Relaxed structures: Co3CuAl2

Films of Co3CuAl2 with (11-20) faces were cut to different thicknesses. Each has the bulk's composition, and bare surfaces. The in-plane lattice was held at the bulk's, and all atoms relaxed.

The (11-20) surface of Co3CuAl2 (P3m1), 3.9 Å film, spin-polarized, relaxed in PBEsol:
18
Lattice="11.8774 0 0 0 4.513 0 0 0 15.606" pbc="T T F"
Al 8.03 3.746 6.342
Al 1.953 3.734 6.403
Cu 5.887 2.325 6.575
Co 3.941 0.703 6.71
Co 9.954 0.787 6.689
Co 11.819 2.243 6.686
Al 1.952 1.479 7.803
Al 7.913 1.533 7.803
Co 3.875 3.024 7.803
Co 9.913 3.049 7.803
Co 0.001 4.487 7.803
Cu 6.012 4.484 7.803
Co 3.941 0.703 8.896
Co 9.954 0.787 8.917
Co 11.819 2.243 8.92
Cu 5.887 2.325 9.031
Al 1.953 3.734 9.203
Al 8.03 3.746 9.264

The (11-20) surface of Co3CuAl2 (P3m1), 3.9 Å film, spin-polarized, relaxed in r2SCAN (doubtful):
18
Lattice="12.1224 0 0 0 4.5552 0 0 0 15.606" pbc="T T F"
Al 2.013 3.711 6.357
Al 8.153 3.816 6.36
Cu 6.042 2.406 6.582
Co 4.009 0.713 6.692
Co 10.154 0.768 6.699
Co 12.074 2.259 6.678
Cu 6.136 0.067 7.803
Al 1.963 1.438 7.803
Al 8.077 1.575 7.803
Co 4.006 3.048 7.803
Co 10.114 3.042 7.803
Co 12.099 4.48 7.803
Co 4.009 0.713 8.914
Co 10.154 0.768 8.907
Co 12.074 2.259 8.928
Cu 6.042 2.406 9.024
Al 2.013 3.711 9.249
Al 8.153 3.816 9.246

The (11-20) surface of Co3CuAl2 (P3m1), 5.2 Å film, spin-polarized, relaxed in PBEsol:
24
Lattice="11.8774 0 0 0 4.513 0 0 0 16.909" pbc="T T F"
Al 1.944 3.725 6.346
Al 8.035 3.777 6.313
Cu 5.882 2.325 6.628
Co 3.926 0.665 6.786
Co 9.978 0.759 6.767
Co 11.807 2.241 6.763
Al 1.951 1.478 7.728
Al 7.954 1.553 7.688
Cu 5.993 0.008 7.762
Co 3.88 3.028 7.785
Co 9.917 3.061 7.784
Co 11.875 4.457 7.777
Co 3.88 0.772 9.124
Co 9.917 0.804 9.125
Co 11.875 2.201 9.132
Cu 5.993 2.265 9.147
Al 1.951 3.735 9.181
Al 7.954 3.809 9.221
Co 3.926 2.921 10.123
Co 9.978 3.016 10.142
Co 11.807 4.498 10.146
Cu 5.882 0.068 10.281
Al 1.944 1.469 10.563
Al 8.035 1.521 10.596

The (11-20) surface of Co3CuAl2 (P3m1), 5.2 Å film, spin-polarized, relaxed in r2SCAN (doubtful):
24
Lattice="12.1224 0 0 0 4.5552 0 0 0 16.909" pbc="T T F"
Al 1.976 3.74 6.365
Al 8.163 3.833 6.363
Cu 6.047 2.358 6.649
Co 4.03 0.714 6.795
Co 10.176 0.763 6.763
Co 12.053 2.255 6.764
Cu 6.123 0.024 7.742
Al 1.97 1.456 7.725
Al 8.11 1.577 7.687
Co 3.986 3.04 7.742
Co 10.127 3.082 7.805
Co 12.097 4.488 7.791
Co 10.127 0.805 9.104
Co 12.097 2.211 9.118
Co 3.986 0.762 9.167
Cu 6.123 2.301 9.167
Al 1.97 3.734 9.184
Al 8.11 3.854 9.222
Co 4.03 2.992 10.114
Co 10.176 3.041 10.146
Co 12.053 4.532 10.145
Cu 6.047 0.081 10.26
Al 1.976 1.463 10.544
Al 8.163 1.556 10.546

The (11-20) surface of Co3CuAl2 (P3m1), 6.5 Å film, spin-polarized, relaxed in PBEsol:
30
Lattice="11.8774 0 0 0 4.513 0 0 0 18.212" pbc="T T F"
Al 1.957 3.735 6.327
Al 8.048 3.755 6.254
Cu 5.879 2.339 6.608
Co 9.974 0.748 6.744
Co 11.81 2.273 6.741
Co 3.941 0.69 6.809
Al 1.937 1.49 7.703
Al 7.942 1.532 7.651
Co 3.883 3.016 7.82
Co 9.934 3.021 7.826
Cu 5.99 4.502 7.8
Co 11.854 4.498 7.816
Co 3.897 0.735 9.106
Co 9.948 0.785 9.106
Co 11.843 2.218 9.106
Cu 5.922 2.256 9.106
Al 1.946 3.744 9.106
Al 7.996 3.786 9.106
Co 3.883 3.016 10.392
Co 9.934 3.021 10.386
Cu 5.99 4.502 10.412
Co 11.854 4.498 10.396
Al 1.937 1.49 10.509
Al 7.942 1.532 10.561
Co 3.941 0.69 11.403
Co 9.974 0.748 11.468
Co 11.81 2.273 11.471
Cu 5.879 2.339 11.604
Al 1.957 3.735 11.885
Al 8.048 3.755 11.958

The (11-20) surface of Co3CuAl2 (P3m1), 6.5 Å film, spin-polarized, relaxed in r2SCAN (doubtful):
30
Lattice="12.1224 0 0 0 4.5552 0 0 0 18.212" pbc="T T F"
Al 1.973 3.739 6.309
Al 8.167 3.822 6.293
Cu 6.038 2.364 6.619
Co 4.044 0.677 6.79
Co 10.168 0.761 6.757
Co 12.046 2.278 6.754
Al 1.96 1.462 7.677
Al 8.108 1.573 7.654
Cu 6.128 0.019 7.783
Co 4.006 3.018 7.781
Co 10.124 3.073 7.832
Co 12.083 4.508 7.843
Co 4.008 0.796 9.106
Co 10.154 0.812 9.106
Co 12.067 2.243 9.106
Cu 6.062 2.292 9.106
Al 2.013 3.751 9.106
Al 8.143 3.845 9.106
Cu 6.128 0.019 10.429
Co 4.006 3.018 10.431
Co 10.124 3.073 10.38
Co 12.083 4.508 10.369
Al 1.96 1.462 10.535
Al 8.108 1.573 10.558
Co 4.044 0.677 11.422
Co 10.168 0.761 11.455
Co 12.046 2.278 11.458
Cu 6.038 2.364 11.593
Al 1.973 3.739 11.903
Al 8.167 3.822 11.919

The (11-20) surface of Co3CuAl2 (P3m1), 7.8 Å film, spin-polarized, relaxed in PBEsol:
36
Lattice="11.8774 0 0 0 4.513 0 0 0 19.515" pbc="T T F"
Al 1.952 3.733 6.331
Al 8.063 3.756 6.275
Cu 5.867 2.339 6.626
Co 3.932 0.661 6.831
Co 9.98 0.744 6.782
Co 11.811 2.277 6.779
Al 7.94 1.537 7.633
Al 1.943 1.487 7.693
Co 3.881 3.01 7.832
Co 9.931 3.029 7.85
Cu 5.991 4.508 7.808
Co 11.86 4.494 7.838
Co 3.896 0.738 9.15
Co 9.95 0.793 9.141
Co 11.844 2.223 9.143
Cu 5.923 2.26 9.131
Al 1.954 3.743 9.086
Al 7.994 3.797 9.08
Cu 5.923 0.004 10.384
Al 1.954 1.487 10.429
Al 7.994 1.54 10.435
Co 3.896 2.994 10.365
Co 9.95 3.049 10.374
Co 11.844 4.48 10.372
Co 3.881 0.754 11.683
Co 9.931 0.773 11.665
Co 11.86 2.238 11.677
Cu 5.991 2.252 11.707
Al 1.943 3.743 11.822
Al 7.94 3.793 11.882
Co 11.811 0.02 12.736
Co 3.932 2.918 12.684
Co 9.98 3.001 12.733
Cu 5.867 0.082 12.889
Al 1.952 1.477 13.184
Al 8.063 1.499 13.24

The (11-20) surface of Co3CuAl2 (P3m1), 7.8 Å film, spin-polarized, relaxed in r2SCAN (doubtful):
36
Lattice="12.1224 0 0 0 4.5552 0 0 0 19.515" pbc="T T F"
Al 1.973 3.757 6.335
Al 8.173 3.823 6.276
Cu 6.018 2.368 6.64
Co 10.179 0.745 6.773
Co 12.042 2.311 6.774
Co 4.036 0.681 6.852
Al 8.11 1.567 7.628
Al 1.951 1.478 7.669
Cu 6.131 0.011 7.79
Co 3.988 3.007 7.831
Co 12.092 4.529 7.843
Co 10.127 3.056 7.851
Co 10.157 0.797 9.143
Cu 6.092 2.272 9.124
Al 1.966 3.757 9.076
Al 8.149 3.843 9.073
Co 4.033 0.755 9.205
Co 12.068 2.24 9.151
Co 4.033 3.032 10.31
Al 1.966 1.48 10.439
Al 8.149 1.566 10.442
Co 10.157 3.075 10.372
Cu 6.092 4.55 10.391
Co 12.068 4.518 10.364
Co 3.988 0.729 11.684
Co 10.127 0.778 11.664
Cu 6.131 2.288 11.725
Co 12.092 2.252 11.672
Al 1.951 3.756 11.846
Al 8.11 3.844 11.887
Co 12.042 0.034 12.741
Co 4.036 2.958 12.663
Co 10.179 3.022 12.742
Cu 6.018 0.09 12.875
Al 1.973 1.479 13.18
Al 8.173 1.545 13.239
